Crystal record: MgCd7Se3Te5 (Cm)

The starting structure is that of CdTe (P6_3mc), with 1/8 of the Cd replaced by Mg and 3/8 of the Te replaced by Se in one ordered arrangement.

How was it computed?
We optimised the atoms and lattice with plane-wave PBE in Quantum ESPRESSO, keeping the symmetry. We then ran the hybrid HSE06@PBE (GPAW) on the result. For comparison we relaxed it with the machine-learned potential PET-OMAD-S.

Computing times, on virtual CPUs of a shared server
Method | k-points | One run
PBE (Quantum ESPRESSO) | 4×4×4 | 4.4 min on 16 CPUs
HSE06@PBE (GPAW) | 2×2×2 | not given
PET-OMAD-S | n/a | under 1 s on 1 CPU
One run is the wall time to compute the 16-atom cell from scratch, at fixed geometry with those k-points, plus any analysis of its bands, orbitals and charges, which differs between methods.

Spin-orbit coupling is left out of the properties listed below, though the crystal holds Te.

Where are the atoms?
data_MgCd7Se3Te5
_symmetry_space_group_name_H-M 'Cm'
_symmetry_Int_Tables_number 8
_cell_length_a 14.897
_cell_length_b 9.105
_cell_length_c 7.895
_cell_angle_alpha 90
_cell_angle_beta 90.11
_cell_angle_gamma 90
loop_
_atom_site_label
_atom_site_fract_x
_atom_site_fract_y
_atom_site_fract_z
Mg1 0.4953 0 0.1861
Se1 0.3164 0 0.1777
Se2 0.0595 0.2542 0.3246
Cd1 0.7489 0 0.8297
Cd2 0.2412 0.2397 0.3257
Cd3 0.0061 0.2489 0.6515
Cd4 0.2604 0 0.8541
Cd5 0.0011 0 0.1767
Te1 0.558 0 0.8444
Te2 0.314 0.2476 0.6601
Te3 0.0683 0 0.8367
Te4 0.8101 0 0.1706

What does the calculation predict?
Band gap (eV): PBE gives 0.58, HSE06@PBE gives 1.27
Formation energy (eV/atom): PBE gives −0.568, PET-OMAD-S gives −0.508
Volume per atom (Å³): PBE gives 33.47, PET-OMAD-S gives 31.63
Bulk modulus (GPa): PET-OMAD-S gives 43

In PBE the gap is direct; the valence edge is mainly Te p; the conduction edge is mainly Cd s.

What is known of its stability?
At 0 K, PET-OMAD-S finds no imaginary vibration at the zone centre.